Relaxed structures: TiSnTaS6

In TiSnTaS6, every Ti atom was replaced by V or Mn. Each began in the structure of TiSnTaS6, and the atoms and the lattice relaxed within its symmetry.

TiSnTaS6 (P3m1), relaxed in r2SCAN+rVV10 (our DFT code):
{"group": "P3m1", "cell": {"a": 3.485, "c": 17.639}, "sites": [["S", "1b", "1/3", "2/3", 0.0855], ["S", "1b", "1/3", "2/3", 0.4205], ["S", "1b", "1/3", "2/3", 0.7418], ["S", "1c", "2/3", "1/3", 0.2543], ["S", "1c", "2/3", "1/3", 0.5855], ["S", "1c", "2/3", "1/3", 0.9125], ["Sn", "1a", 0, 0, 0.9988], ["Ta", "1a", 0, 0, 0.3375], ["Ti", "1a", 0, 0, 0.6638]]}

TiSnTaS6 (P3m1), relaxed in LDA (VASP):
{"group": "P3m1", "cell": {"a": 3.428, "c": 16.933}, "sites": [["S", "1b", "1/3", "2/3", 0.09], ["S", "1b", "1/3", "2/3", 0.4257], ["S", "1b", "1/3", "2/3", 0.7447], ["S", "1c", "2/3", "1/3", 0.2509], ["S", "1c", "2/3", "1/3", 0.5819], ["S", "1c", "2/3", "1/3", 0.9069], ["Sn", "1a", 0, 0, 0.9981], ["Ta", "1a", 0, 0, 0.3383], ["Ti", "1a", 0, 0, 0.6636]]}

TiSnTaS6 (P3m1), relaxed in optPBE-vdW (VASP):
{"group": "P3m1", "cell": {"a": 3.521, "c": 18.018}, "sites": [["S", "1b", "1/3", "2/3", 0.085], ["S", "1b", "1/3", "2/3", 0.4197], ["S", "1b", "1/3", "2/3", 0.7408], ["S", "1c", "2/3", "1/3", 0.2552], ["S", "1c", "2/3", "1/3", 0.5866], ["S", "1c", "2/3", "1/3", 0.9126], ["Sn", "1a", 0, 0, 0.9986], ["Ta", "1a", 0, 0, 0.3375], ["Ti", "1a", 0, 0, 0.6639]]}

VSnTaS6 (P3m1), spin-polarized, unstable to distortion according to a learned potential, relaxed in rVV10 (our DFT code):
{"group": "P3m1", "cell": {"a": 3.501, "c": 17.446}, "sites": [["S", "1b", "1/3", "2/3", 0.0869], ["S", "1b", "1/3", "2/3", 0.4248], ["S", "1b", "1/3", "2/3", 0.7415], ["S", "1c", "2/3", "1/3", 0.2531], ["S", "1c", "2/3", "1/3", 0.5865], ["S", "1c", "2/3", "1/3", 0.9071], ["Sn", "1a", 0, 0, 0.9967], ["Ta", "1a", 0, 0, 0.339], ["V", "1a", 0, 0, 0.6643]]}

VSnTaS6 (P3m1), spin-polarized, unstable to distortion according to a learned potential, relaxed in optPBE-vdW (VASP):
{"group": "P3m1", "cell": {"a": 3.486, "c": 17.943}, "sites": [["S", "1b", "1/3", "2/3", 0.0845], ["S", "1b", "1/3", "2/3", 0.4226], ["S", "1b", "1/3", "2/3", 0.739], ["S", "1c", "2/3", "1/3", 0.2557], ["S", "1c", "2/3", "1/3", 0.5882], ["S", "1c", "2/3", "1/3", 0.91], ["Sn", "1a", 0, 0, 0.997], ["Ta", "1a", 0, 0, 0.3392], ["V", "1a", 0, 0, 0.6638]]}

MnSnTaS6 (P3m1), spin-polarized, relaxed in rVV10 (our DFT code):
{"group": "P3m1", "cell": {"a": 3.522, "c": 17.279}, "sites": [["Mn", "1a", 0, 0, 0.6641], ["S", "1b", "1/3", "2/3", 0.0863], ["S", "1b", "1/3", "2/3", 0.4263], ["S", "1b", "1/3", "2/3", 0.7369], ["S", "1c", "2/3", "1/3", 0.254], ["S", "1c", "2/3", "1/3", 0.5911], ["S", "1c", "2/3", "1/3", 0.9054], ["Sn", "1a", 0, 0, 0.9957], ["Ta", "1a", 0, 0, 0.3402]]}

MnSnTaS6 (P3m1), spin-polarized, relaxed in LDA (VASP):
{"group": "P3m1", "cell": {"a": 3.413, "c": 16.609}, "sites": [["Mn", "1a", 0, 0, 0.6628], ["S", "1b", "1/3", "2/3", 0.0886], ["S", "1b", "1/3", "2/3", 0.4322], ["S", "1b", "1/3", "2/3", 0.7363], ["S", "1c", "2/3", "1/3", 0.2529], ["S", "1c", "2/3", "1/3", 0.5888], ["S", "1c", "2/3", "1/3", 0.9011], ["Sn", "1a", 0, 0, 0.9947], ["Ta", "1a", 0, 0, 0.3426]]}

MnSnTaS6 (P3m1), spin-polarized, relaxed in optPBE-vdW (VASP):
{"group": "P3m1", "cell": {"a": 3.508, "c": 17.812}, "sites": [["Mn", "1a", 0, 0, 0.6635], ["S", "1b", "1/3", "2/3", 0.0841], ["S", "1b", "1/3", "2/3", 0.4235], ["S", "1b", "1/3", "2/3", 0.7342], ["S", "1c", "2/3", "1/3", 0.2565], ["S", "1c", "2/3", "1/3", 0.5926], ["S", "1c", "2/3", "1/3", 0.9091], ["Sn", "1a", 0, 0, 0.9964], ["Ta", "1a", 0, 0, 0.3401]]}
